Relaxed structures: BeZnSe2

Films of BeZnSe2 with (11-20) faces were cut to different thicknesses. Each has the bulk's composition, and bare surfaces. The in-plane lattice was held at the bulk's, and all atoms relaxed.

The (11-20) surface of BeZnSe2 (P3m1), 3.9 Å film, relaxed in PBE (VASP):
8
Lattice="6.3755 0 0 0 6.6687 0 0 0 14.9254" pbc="T T F"
Se 2.137 3.275 6.216
Se 5.594 1.172 6.57
Be 0.176 3.039 7.103
Zn 3.281 1.406 7.208
Zn 3.281 4.74 7.717
Be 0.176 6.373 7.823
Se 5.594 4.506 8.356
Se 2.137 6.609 8.71

The (11-20) surface of BeZnSe2 (P3m1), 5.8 Å film, relaxed in PBE (VASP):
12
Lattice="6.3755 0 0 0 6.6687 0 0 0 16.8508" pbc="T T F"
Se 2.169 3.449 6.271
Se 5.685 1.059 6.496
Zn 3.345 1.45 6.827
Be 0.182 2.987 6.985
Be 6.308 0.065 8.425
Zn 3.05 4.32 8.425
Se 5.612 4.42 8.425
Se 2.21 6.649 8.425
Be 0.182 2.987 9.866
Zn 3.345 1.45 10.024
Se 5.685 1.059 10.355
Se 2.169 3.449 10.58

The (11-20) surface of BeZnSe2 (P3m1), 7.7 Å film, relaxed in PBE (VASP):
16
Lattice="6.3755 0 0 0 6.6687 0 0 0 18.7762" pbc="T T F"
Se 2.172 3.416 6.181
Se 5.687 1.089 6.575
Zn 3.352 1.479 6.925
Be 0.23 3 7.041
Zn 3.125 4.368 8.224
Be 6.329 0.016 8.424
Se 5.637 4.435 8.423
Se 2.222 6.649 8.463
Se 2.222 3.315 10.314
Se 5.637 1.1 10.354
Be 6.329 3.351 10.352
Zn 3.125 1.034 10.552
Be 0.23 6.334 11.736
Zn 3.352 4.813 11.851
Se 5.687 4.423 12.201
Se 2.172 0.081 12.595
